Monoclinic PdPt3Ge2Si2 from first principles

This crystal was built from Pt2GeSi (Pmc21; itself made from NiSi by substitution) by replacing 25% of the Pt by Pd in an ordered pattern.

Method
Structure relaxed by PBE in a DFT program. Relaxed separately: the machine-learned potential PET-MAD-S 1.6.

Computing times, on virtual CPUs of a shared Intel Xeon (Granite Rapids) server
Method | k-points | One run
PBE | 11×7×7 | 3.9 min on 2 CPUs
r2SCAN | 11×7×7 | 4.1 min on 1 CPU
PET-MAD-S 1.6 | n/a | under 1 s on 1 CPU
One run is the wall time to compute the 8-atom cell from scratch, at fixed geometry with those k-points, plus any analysis of its bands, orbitals and charges, which differs between methods.

The density of states is a broadened average over interpolated bands, and can be 20% or more from the value at the Fermi level itself.

Structure
The crystal is monoclinic (Pm). Its primitive cell in JSON:
{"lattice_angstrom": [[3.6697, 0.0, 0.0], [0.0, 6.1152, 0.0163], [0.0, 0.0153, 5.7375]], "species": ["Si", "Si", "Ge", "Ge", "Pd", "Pt", "Pt", "Pt"], "fractional": [[0.0, 0.3334, 0.1801], [0.0, 0.6657, 0.691], [0.5, 0.163, 0.8148], [0.5, 0.8352, 0.3197], [0.5, 0.4512, 0.5023], [0.0, 0.0701, 0.4927], [0.5, 0.5471, 0.0033], [0.0, 0.9343, 0.9961]]}

Properties
Formation energy (eV/atom): PBE gives −0.538, PET-MAD-S 1.6 gives −0.541
Volume per atom (Å³): PBE gives 16.09, PET-MAD-S 1.6 gives 15.73
Bulk modulus (GPa): PET-MAD-S 1.6 gives 152
Density of states within 0.4 eV of E_F (states/eV per atom): PBE gives 0.27

It has no band gap in PBE.

Stability
At 0 K, PET-MAD-S 1.6 finds no imaginary vibration in a supercell of 64 atoms. Its PBE energy of mixing from Pt2GeSi and Pd2GeSi in the Pmc21 structure is −4 meV/atom.